Relaxed structures: HfTiSe4

One point defect at a time was put into HfTiSe4: Ti vacancy; Ti-on-Hf antisite; O interstitial. The perfect cell has 24 atoms. Its lattice was held, and the atoms relaxed.

A neutral Ti-on-Hf antisite in HfTiSe4 (P-3m1), 24-atom cell, relaxed in PBE+D3(BJ) (VASP):
{"group": "P-3m1", "cell": {"a": 7.217, "c": 11.898}, "sites": [["Hf", "3f", 0, 0.5, 0.5], ["Se", "2d", "1/3", "2/3", 0.3627], ["Se", "2d", "1/3", "2/3", 0.8732], ["Se", "6i", 0.1621, 0.3241, 0.6338], ["Se", "6i", 0.1666, 0.3331, 0.1264], ["Ti", "1a", 0, 0, 0], ["Ti", "1b", 0, 0, 0.5], ["Ti", "3e", 0, 0.5, 0]]}

A neutral O interstitial in HfTiSe4 (P-3m1), 24-atom cell, relaxed in PBE+D3(BJ) (VASP):
25
Lattice="7.2172 0 0 -3.6086 6.2503 0 0 0 11.8979" pbc="T T T"
Ti 0.306 5.896 0.137
O 1.162 4.329 0.923
Se 3.579 1.956 1.393
Se -1.761 5.055 1.361
Se -0.124 1.931 1.52
Se 2.384 6.023 1.677
Se 1.756 1.002 4.303
Se 3.581 4.14 4.304
Se -0.036 4.156 4.301
Se 5.343 1.046 4.388
Hf 1.763 3.096 5.917
Hf 3.568 6.227 5.948
Hf 5.372 3.119 5.964
Hf -0.045 6.218 5.958
Se -0.023 2.055 7.563
Se 3.565 2.069 7.565
Se -1.857 5.188 7.585
Se 1.756 5.169 7.565
Se -0.065 3.983 10.229
Se 2.009 0.922 10.295
Se 5.441 0.851 10.331
Se 3.542 4.034 10.317
Ti -3.356 6.172 11.567
Ti 5.419 3.057 11.721
Ti 1.828 2.934 11.843
